Relaxed structures: In2SeS

A uniaxial stress strained In2SeS along [11-20]. Positive strain is tensile. The atoms and the rest of the lattice relaxed, so that the only stress is the imposed one.

In2SeS (P-6m2), -0.5% uniaxial strain along [11-20], relaxed in PBE+D3(BJ) (VASP):
{"group": "Amm2", "cell": {"a": 16.497, "b": 3.936, "c": 6.862}, "sites": [["In", "4c", 0.0849, 0, 0.0001], ["In", "4c", 0.4155, 0, 0.6666], ["S", "4c", 0.1543, 0, 0.6675], ["Se", "4c", 0.3347, 0, 0.9991]]}

In2SeS (P-6m2), -1% uniaxial strain along [11-20], relaxed in PBE+D3(BJ) (VASP):
{"group": "Amm2", "cell": {"a": 16.517, "b": 3.916, "c": 6.871}, "sites": [["In", "4c", 0.0848, 0, 0.0003], ["In", "4c", 0.4156, 0, 0.6665], ["S", "4c", 0.1543, 0, 0.6685], ["Se", "4c", 0.3347, 0, 0.9981]]}

In2SeS (P-6m2), -1.5% uniaxial strain along [11-20], relaxed in PBE+D3(BJ) (VASP):
{"group": "Amm2", "cell": {"a": 16.536, "b": 3.897, "c": 6.881}, "sites": [["In", "4c", 0.0847, 0, 0.0003], ["In", "4c", 0.4157, 0, 0.6665], ["S", "4c", 0.1544, 0, 0.6693], ["Se", "4c", 0.3347, 0, 0.9972]]}

In2SeS (P-6m2), -1.5% uniaxial strain along [11-20], other dimensions held, relaxed in PBE+D3(BJ) (VASP):
{"group": "Amm2", "cell": {"a": 16.477, "b": 3.897, "c": 6.852}, "sites": [["In", "4c", 0.0849, 0, 0.0003], ["In", "4c", 0.4155, 0, 0.6665], ["S", "4c", 0.155, 0, 0.6688], ["Se", "4c", 0.334, 0, 0.9977]]}
